Relaxed structures: In3Ga4P2As5

The amount of Te in In3Ga4P2As5 was varied, by putting it in place of one As atom (site 3 of 5) in cells of 42 and 14 atoms. In each cell the atoms and the lattice relaxed.

In3Ga4P2As5 (R3m), relaxed in PBEsol (VASP):
{"group": "R3m", "cell": {"a": 4.087, "c": 70.355}, "sites": [["As", "3a", 0, 0, 0.0342], ["As", "3a", 0, 0, 0.4651], ["As", "3a", 0, 0, 0.6113], ["As", "3a", 0, 0, 0.7467], ["As", "3a", 0, 0, 0.8928], ["Ga", "3a", 0, 0, 0.1429], ["Ga", "3a", 0, 0, 0.2892], ["Ga", "3a", 0, 0, 0.712], ["Ga", "3a", 0, 0, 0.9993], ["In", "3a", 0, 0, 0.4277], ["In", "3a", 0, 0, 0.574], ["In", "3a", 0, 0, 0.8556], ["P", "3a", 0, 0, 0.1764], ["P", "3a", 0, 0, 0.3227]]}

In3Ga4P2As5 (R3m), relaxed in LDA (CP2K):
{"group": "R3m", "cell": {"a": 4.059, "c": 69.894}, "sites": [["As", "3a", 0, 0, 0.0343], ["As", "3a", 0, 0, 0.465], ["As", "3a", 0, 0, 0.6113], ["As", "3a", 0, 0, 0.7467], ["As", "3a", 0, 0, 0.8929], ["Ga", "3a", 0, 0, 0.1429], ["Ga", "3a", 0, 0, 0.2892], ["Ga", "3a", 0, 0, 0.712], ["Ga", "3a", 0, 0, 0.9994], ["In", "3a", 0, 0, 0.4277], ["In", "3a", 0, 0, 0.574], ["In", "3a", 0, 0, 0.8557], ["P", "3a", 0, 0, 0.1763], ["P", "3a", 0, 0, 0.3227]]}

Te substituting for As (site 3 of 5) in In3Ga4P2As5 (R3m), 6.67% Te, relaxed in r2SCAN (VASP):
42
Lattice="-0.0075 -7.1594 -0.0007 -6.1891 3.5733 0.0014 2.0671 -1.1934 -23.5943" pbc="T T T"
Ga 0 -4.778 -23.515
Ga -2.058 -1.197 -23.514
Ga -4.123 2.38 -23.511
P -2.063 -3.584 -22.84
P -4.124 -0.008 -22.84
P 0.005 -0.003 -22.835
Ga -2.063 -3.581 -20.47
Ga -4.126 -0.009 -20.469
Ga 0.003 -0.002 -20.467
As -4.128 -2.393 -19.697
As 0.001 -2.388 -19.698
As -2.062 1.19 -19.704
In -4.127 -2.393 -17.068
In 0.001 -2.389 -17.068
In -2.06 1.189 -17.078
As -0.007 -4.776 -16.061
As -2.064 -1.192 -16.06
As -4.121 2.379 -16.059
In -0.009 -4.768 -13.445
In -2.072 -1.194 -13.444
In -4.136 2.388 -13.443
P -2.076 -3.574 -12.544
P -4.14 -0.001 -12.543
P -0.006 0.003 -12.543
Ga -2.06 -3.396 -10.213
Ga -4.286 -0.104 -10.212
Ga 0.174 -0.1 -10.215
As -4.13 -2.392 -9.313
As -0.001 -2.387 -9.314
Te -2.065 1.192 -9.299
In -4.124 -2.394 -6.646
In 0.004 -2.391 -6.647
In -2.057 1.188 -6.405
As 0.039 -4.753 -5.605
As -2.06 -1.243 -5.604
As -4.162 2.403 -5.603
Ga 0.011 -4.768 -3.126
Ga -2.062 -1.212 -3.125
Ga -4.135 2.387 -3.125
As -2.066 -3.592 -2.394
As -4.119 -0.001 -2.393
As -0.005 0.003 -2.392

Te substituting for As (site 3 of 5) in In3Ga4P2As5 (R3m), 6.67% Te, relaxed in PBEsol (VASP):
42
Lattice="-0.007 -7.1399 -0.0007 -6.1728 3.5639 0.0013 2.0614 -1.1902 -23.5314" pbc="T T T"
Ga 0.001 -4.766 -23.444
Ga -2.052 -1.194 -23.443
Ga -4.112 2.374 -23.443
P -2.057 -3.574 -22.781
P -4.113 -0.007 -22.78
P 0.005 -0.003 -22.774
Ga -2.06 -3.572 -20.415
Ga -4.116 -0.006 -20.414
Ga 0.004 -0.002 -20.41
As -2.056 1.187 -19.651
As -4.118 -2.385 -19.645
As -0.001 -2.382 -19.646
In -4.116 -2.386 -17.023
In 0.001 -2.382 -17.024
In -2.055 1.186 -17.032
As -0.006 -4.763 -16.017
As -2.058 -1.189 -16.016
As -4.111 2.373 -16.015
In -0.008 -4.753 -13.407
In -2.067 -1.193 -13.407
In -4.127 2.383 -13.406
P -2.071 -3.566 -12.514
P -4.127 0 -12.513
P -0.009 0.005 -12.514
Ga -2.053 -3.392 -10.187
Ga -4.269 -0.102 -10.186
Ga 0.172 -0.099 -10.19
As -4.117 -2.386 -9.286
As 0.001 -2.382 -9.286
Te -2.056 1.187 -9.277
In -4.113 -2.387 -6.632
In 0.004 -2.384 -6.633
In -2.053 1.185 -6.399
As 0.04 -4.74 -5.591
As -2.055 -1.241 -5.59
As -4.152 2.397 -5.589
Ga 0.01 -4.754 -3.118
Ga -2.057 -1.207 -3.117
Ga -4.125 2.382 -3.116
As -2.061 -3.581 -2.385
As -4.109 0 -2.385
As -0.007 0.004 -2.385

Te substituting for As (site 3 of 5) in In3Ga4P2As5 (R3m), 6.67% Te, relaxed in LDA (CP2K):
42
Lattice="-0.0073 -7.0904 -0.0008 -6.1295 3.5389 0.0016 2.0477 -1.1822 -23.3787" pbc="T T T"
Ga 0.002 -4.734 -23.293
Ga -2.036 -1.186 -23.292
Ga -4.082 2.356 -23.291
P -2.042 -3.551 -22.632
P -4.083 -0.008 -22.631
P 0.006 -0.004 -22.625
Ga -2.043 -3.549 -20.28
Ga -4.085 -0.008 -20.279
Ga 0.006 -0.003 -20.276
As -4.087 -2.37 -19.517
As 0.001 -2.366 -19.518
As -2.04 1.178 -19.524
In -4.086 -2.37 -16.913
In 0.002 -2.367 -16.914
In -2.039 1.177 -16.923
As -0.005 -4.731 -15.916
As -2.042 -1.182 -15.915
As -4.081 2.356 -15.914
In -0.008 -4.721 -13.323
In -2.053 -1.185 -13.323
In -4.097 2.365 -13.321
P -2.056 -3.542 -12.432
P -4.098 0 -12.432
P -0.008 0.004 -12.433
Ga -2.04 -3.37 -10.118
Ga -4.238 -0.1 -10.117
Ga 0.168 -0.097 -10.121
As -4.089 -2.369 -9.224
As 0 -2.365 -9.225
Te -2.042 1.179 -9.215
In -4.086 -2.371 -6.589
In 0.003 -2.367 -6.59
In -2.039 1.177 -6.361
As 0.038 -4.706 -5.553
As -2.042 -1.232 -5.552
As -4.123 2.381 -5.551
Ga 0.008 -4.721 -3.097
Ga -2.044 -1.198 -3.096
Ga -4.097 2.365 -3.095
As -2.048 -3.556 -2.369
As -4.081 0 -2.369
As -0.008 0.004 -2.369

Te substituting for As (site 3 of 5) in In3Ga4P2As5 (R3m), 20% Te, relaxed in r2SCAN (VASP):
14
Lattice="-4.1578 0 0 2.0789 -3.6008 0 2.0789 1.2003 24.2407" pbc="T T T"
Ga 0 0 0.163
P 0 -2.401 0.829
Ga 0 -2.401 3.198
As -2.079 -1.2 3.962
In -2.079 -1.2 6.595
As 0 0 7.598
In 0 0 10.221
P 0 -2.401 11.142
Ga 0 -2.401 13.489
Te 2.079 -1.2 14.728
In 2.079 -1.2 17.752
As 0 0 18.702
Ga 0 0 21.201
As 0 -2.401 21.924

Te substituting for As (site 3 of 5) in In3Ga4P2As5 (R3m), 20% Te, relaxed in PBEsol (VASP):
14
Lattice="-4.144 0 0 2.072 -3.5888 0 2.072 1.1963 24.1206" pbc="T T T"
Ga 0 0 0.162
P 0 -2.393 0.819
Ga 0 -2.393 3.186
As -2.072 -1.196 3.944
In -2.072 -1.196 6.567
As 0 0 7.57
In 0 0 10.183
P 0 -2.393 11.094
Ga 0 -2.393 13.431
Te 2.072 -1.196 14.664
In 2.072 -1.196 17.647
As 0 0 18.595
Ga 0 0 21.089
As 0 -2.393 21.803

Te substituting for As (site 3 of 5) in In3Ga4P2As5 (R3m), 20% Te, relaxed in LDA (CP2K):
14
Lattice="-4.1137 0 0 2.0569 -3.5626 0 2.0569 1.1875 23.9695" pbc="T T T"
Ga 0 0 0.16
P 0 -2.375 0.816
Ga 0 -2.375 3.167
As -2.057 -1.188 3.919
In -2.057 -1.188 6.525
As 0 0 7.52
In 0 0 10.117
P 0 -2.375 11.024
Ga 0 -2.375 13.348
Te 2.057 -1.188 14.573
In 2.057 -1.188 17.535
As 0 0 18.482
Ga 0 0 20.956
As 0 -2.375 21.667
